Relaxed structures: Bi4Sb2SeTe8

One point defect at a time was put into Bi4Sb2SeTe8: Bi-on-Sb antisite (site 2 of 2); Se-on-Te antisite (site 6 of 8); Bi vacancy (site 2 of 4). The perfect cell has 45 atoms. Its lattice was held, and the atoms relaxed.

Bi4Sb2SeTe8 (P3m1), relaxed in r2SCAN+D3(BJ):
{"group": "P3m1", "cell": {"a": 4.33, "c": 30.918}, "sites": [["Bi", "1a", 0, 0, 0.3949], ["Bi", "1a", 0, 0, 0.6047], ["Bi", "1b", "1/3", "2/3", 0.7384], ["Bi", "1b", "1/3", "2/3", 0.9318], ["Sb", "1c", "2/3", "1/3", 0.0622], ["Sb", "1c", "2/3", "1/3", 0.2648], ["Se", "1c", "2/3", "1/3", 0.8849], ["Te", "1a", 0, 0, 0.2109], ["Te", "1a", 0, 0, 0.7944], ["Te", "1a", 0, 0, 0.9986], ["Te", "1b", "1/3", "2/3", 0.1162], ["Te", "1b", "1/3", "2/3", 0.3276], ["Te", "1b", "1/3", "2/3", 0.5484], ["Te", "1c", "2/3", "1/3", 0.4512], ["Te", "1c", "2/3", "1/3", 0.6711]]}

Bi4Sb2SeTe8 (P3m1), relaxed in rVV10:
{"group": "P3m1", "cell": {"a": 4.433, "c": 30.598}, "sites": [["Bi", "1a", 0, 0, 0.397], ["Bi", "1a", 0, 0, 0.6033], ["Bi", "1b", "1/3", "2/3", 0.7402], ["Bi", "1b", "1/3", "2/3", 0.9297], ["Sb", "1c", "2/3", "1/3", 0.0635], ["Sb", "1c", "2/3", "1/3", 0.2633], ["Se", "1c", "2/3", "1/3", 0.8814], ["Te", "1a", 0, 0, 0.2081], ["Te", "1a", 0, 0, 0.7974], ["Te", "1a", 0, 0, 0.9979], ["Te", "1b", "1/3", "2/3", 0.1189], ["Te", "1b", "1/3", "2/3", 0.3282], ["Te", "1b", "1/3", "2/3", 0.5454], ["Te", "1c", "2/3", "1/3", 0.4548], ["Te", "1c", "2/3", "1/3", 0.671]]}

A neutral Bi-on-Sb antisite (site 2 of 2) in Bi4Sb2SeTe8 (P3m1), 45-atom cell, relaxed in r2SCAN+D3(BJ):
{"group": "P31m", "cell": {"a": 7.5, "c": 30.918}, "sites": [["Bi", "1a", 0, 0, 0.9387], ["Bi", "3c", 0, 0.3318, 0.0693], ["Bi", "3c", 0, 0.3332, 0.262], ["Bi", "3c", 0, 0.6666, 0.3955], ["Bi", "3c", 0, 0.6668, 0.6044], ["Sb", "1a", 0, 0, 0.7341], ["Sb", "2b", "1/3", "2/3", 0.7344], ["Sb", "2b", "1/3", "2/3", 0.9373], ["Se", "1a", 0, 0, 0.1165], ["Se", "2b", "1/3", "2/3", 0.1159], ["Te", "1a", 0, 0, 0.3292], ["Te", "1a", 0, 0, 0.548], ["Te", "2b", "1/3", "2/3", 0.3292], ["Te", "2b", "1/3", "2/3", 0.5481], ["Te", "3c", 0, 0.3334, 0.4519], ["Te", "3c", 0, 0.3342, 0.6716], ["Te", "3c", 0, 0.3436, 0.8831], ["Te", "3c", 0, 0.6652, 0.0026], ["Te", "3c", 0, 0.6666, 0.2061], ["Te", "3c", 0, 0.6686, 0.7881]]}

A neutral Bi-on-Sb antisite (site 2 of 2) in Bi4Sb2SeTe8 (P3m1), 45-atom cell, relaxed in rVV10:
{"group": "P31m", "cell": {"a": 7.677, "c": 30.598}, "sites": [["Bi", "1a", 0, 0, 0.9374], ["Bi", "3c", 0, 0.332, 0.0712], ["Bi", "3c", 0, 0.3332, 0.2602], ["Bi", "3c", 0, 0.6666, 0.3969], ["Bi", "3c", 0, 0.6668, 0.6024], ["Sb", "1a", 0, 0, 0.7357], ["Sb", "2b", "1/3", "2/3", 0.736], ["Sb", "2b", "1/3", "2/3", 0.9361], ["Se", "1a", 0, 0, 0.1197], ["Se", "2b", "1/3", "2/3", 0.1192], ["Te", "1a", 0, 0, 0.3292], ["Te", "1a", 0, 0, 0.5447], ["Te", "2b", "1/3", "2/3", 0.3292], ["Te", "2b", "1/3", "2/3", 0.5447], ["Te", "3c", 0, 0.3334, 0.4547], ["Te", "3c", 0, 0.3343, 0.6711], ["Te", "3c", 0, 0.3416, 0.8805], ["Te", "3c", 0, 0.6651, 0.0032], ["Te", "3c", 0, 0.6666, 0.2031], ["Te", "3c", 0, 0.6688, 0.7911]]}

A neutral Se-on-Te antisite (site 6 of 8) in Bi4Sb2SeTe8 (P3m1), 45-atom cell, relaxed in r2SCAN+D3(BJ):
{"group": "P31m", "cell": {"a": 7.5, "c": 30.918}, "sites": [["Bi", "1a", 0, 0, 0.0685], ["Bi", "1a", 0, 0, 0.2634], ["Bi", "2b", "1/3", "2/3", 0.0685], ["Bi", "2b", "1/3", "2/3", 0.2629], ["Bi", "3c", 0, 0.3267, 0.3971], ["Bi", "3c", 0, 0.3336, 0.6037], ["Sb", "3c", 0, 0.6662, 0.7341], ["Sb", "3c", 0, 0.6666, 0.9379], ["Se", "1a", 0, 0, 0.4455], ["Se", "3c", 0, 0.6665, 0.1155], ["Te", "1a", 0, 0, 0.6708], ["Te", "1a", 0, 0, 0.8838], ["Te", "2b", "1/3", "2/3", 0.4529], ["Te", "2b", "1/3", "2/3", 0.6714], ["Te", "2b", "1/3", "2/3", 0.8839], ["Te", "3c", 0, 0.3319, 0.207], ["Te", "3c", 0, 0.3333, 0.0017], ["Te", "3c", 0, 0.3336, 0.788], ["Te", "3c", 0, 0.6627, 0.3306], ["Te", "3c", 0, 0.6691, 0.5473]]}

A neutral Se-on-Te antisite (site 6 of 8) in Bi4Sb2SeTe8 (P3m1), 45-atom cell, relaxed in rVV10:
{"group": "P31m", "cell": {"a": 7.677, "c": 30.598}, "sites": [["Bi", "1a", 0, 0, 0.0706], ["Bi", "1a", 0, 0, 0.2617], ["Bi", "2b", "1/3", "2/3", 0.0706], ["Bi", "2b", "1/3", "2/3", 0.2611], ["Bi", "3c", 0, 0.3258, 0.3986], ["Bi", "3c", 0, 0.3341, 0.6014], ["Sb", "3c", 0, 0.6662, 0.7356], ["Sb", "3c", 0, 0.6666, 0.9365], ["Se", "1a", 0, 0, 0.449], ["Se", "3c", 0, 0.6665, 0.1191], ["Te", "1a", 0, 0, 0.6702], ["Te", "1a", 0, 0, 0.881], ["Te", "2b", "1/3", "2/3", 0.4557], ["Te", "2b", "1/3", "2/3", 0.6708], ["Te", "2b", "1/3", "2/3", 0.8811], ["Te", "3c", 0, 0.3319, 0.204], ["Te", "3c", 0, 0.3333, 0.0024], ["Te", "3c", 0, 0.3336, 0.7909], ["Te", "3c", 0, 0.6622, 0.3308], ["Te", "3c", 0, 0.6698, 0.5437]]}

A neutral Bi vacancy (site 2 of 4) in Bi4Sb2SeTe8 (P3m1), 45-atom cell, spin-polarized, relaxed in r2SCAN+D3(BJ):
{"group": "P31m", "cell": {"a": 7.5, "c": 30.918}, "sites": [["Bi", "1a", 0, 0, 0.3995], ["Bi", "2b", "1/3", "2/3", 0.3997], ["Bi", "2b", "1/3", "2/3", 0.5951], ["Bi", "3c", 0, 0.6667, 0.0686], ["Bi", "3c", 0, 0.6667, 0.2649], ["Sb", "3c", 0, 0.3334, 0.9372], ["Sb", "3c", 0, 0.3391, 0.7298], ["Se", "3c", 0, 0.3333, 0.1159], ["Te", "1a", 0, 0, 0.0017], ["Te", "1a", 0, 0, 0.2086], ["Te", "1a", 0, 0, 0.7853], ["Te", "2b", "1/3", "2/3", 0.0017], ["Te", "2b", "1/3", "2/3", 0.2086], ["Te", "2b", "1/3", "2/3", 0.786], ["Te", "3c", 0, 0.3177, 0.5473], ["Te", "3c", 0, 0.3332, 0.3323], ["Te", "3c", 0, 0.6657, 0.4561], ["Te", "3c", 0, 0.6672, 0.8831], ["Te", "3c", 0, 0.6704, 0.6714]]}

A neutral Bi vacancy (site 2 of 4) in Bi4Sb2SeTe8 (P3m1), 45-atom cell, spin-polarized, relaxed in rVV10:
{"group": "P31m", "cell": {"a": 7.677, "c": 30.598}, "sites": [["Bi", "1a", 0, 0, 0.4024], ["Bi", "2b", "1/3", "2/3", 0.401], ["Bi", "2b", "1/3", "2/3", 0.5964], ["Bi", "3c", 0, 0.6666, 0.0701], ["Bi", "3c", 0, 0.6667, 0.2626], ["Sb", "3c", 0, 0.3335, 0.9347], ["Sb", "3c", 0, 0.3406, 0.731], ["Se", "3c", 0, 0.3333, 0.1194], ["Te", "1a", 0, 0, 0.002], ["Te", "1a", 0, 0, 0.2047], ["Te", "1a", 0, 0, 0.7883], ["Te", "2b", "1/3", "2/3", 0.002], ["Te", "2b", "1/3", "2/3", 0.2048], ["Te", "2b", "1/3", "2/3", 0.7885], ["Te", "3c", 0, 0.3127, 0.5464], ["Te", "3c", 0, 0.332, 0.3321], ["Te", "3c", 0, 0.6616, 0.4595], ["Te", "3c", 0, 0.6679, 0.8791], ["Te", "3c", 0, 0.6707, 0.67]]}
